Relaxed structures: Sc4HfAl2

Films of Sc4HfAl2 were cut with (11-20) or (10-11) faces. Each has the bulk's composition, and bare surfaces. Indices refer to the conventional cell of the ordered crystal (R-3m). The in-plane lattice was held at the bulk's, and all atoms relaxed.

The (11-20) surface of Sc4HfAl2 (R-3m), 9.6 Å film, relaxed in r2SCAN:
28
Lattice="7.8438 -0.0003 0 -3.0121 7.8621 0 0 0 20.2256" pbc="T T F"
Sc 5.971 0.701 6.314
Sc -1.139 7.161 6.314
Sc 3.608 2.924 6.407
Sc 1.224 4.938 6.407
Al 0.765 1.97 6.576
Al 4.067 5.892 6.576
Hf -1.506 3.931 6.705
Sc 2.793 1.095 8.74
Sc 2.039 6.767 8.74
Al 5.605 2.085 8.837
Al -0.774 5.777 8.837
Hf 0 0 8.898
Sc 0.601 3.315 9.006
Sc 4.231 4.546 9.006
Sc 5.737 0.615 11.22
Sc -0.905 7.246 11.22
Hf -1.506 3.931 11.327
Al 0.732 1.846 11.388
Al 4.099 6.016 11.388
Sc 3.545 2.836 11.485
Sc 1.286 5.026 11.485
Hf 0 0 13.521
Al 5.573 1.961 13.649
Al -0.741 5.901 13.649
Sc 2.73 1.007 13.818
Sc 2.102 6.855 13.818
Sc 0.367 3.23 13.911
Sc 4.465 4.632 13.911

The (11-20) surface of Sc4HfAl2 (R-3m), 9.6 Å film, relaxed in PBEsol:
28
Lattice="7.7745 0.0002 0 -2.985 7.7913 0 0 0 20.2256" pbc="T T F"
Sc 3.55 3.041 6.151
Sc 1.24 4.75 6.151
Sc 5.72 0.757 6.557
Al 0.746 1.9 6.613
Al 4.043 5.892 6.613
Sc -0.93 7.034 6.557
Hf -1.492 3.896 6.847
Sc 2.99 1.247 8.68
Sc 1.799 6.544 8.68
Hf 0 0 8.812
Al 5.802 2.155 9.047
Sc 0.788 3.422 9.004
Sc 4.002 4.369 9.004
Al -1.012 5.636 9.047
Sc 5.494 0.474 11.222
Al 0.48 1.741 11.178
Al 4.309 6.051 11.178
Sc -0.705 7.318 11.222
Hf -1.492 3.896 11.414
Sc 3.292 2.649 11.546
Sc 1.498 5.143 11.546
Hf 0 0 13.379
Al 5.536 1.996 13.612
Al -0.746 5.795 13.612
Sc 0.562 3.139 13.669
Sc 4.227 4.653 13.669
Sc 2.732 0.854 14.075
Sc 2.057 6.937 14.075
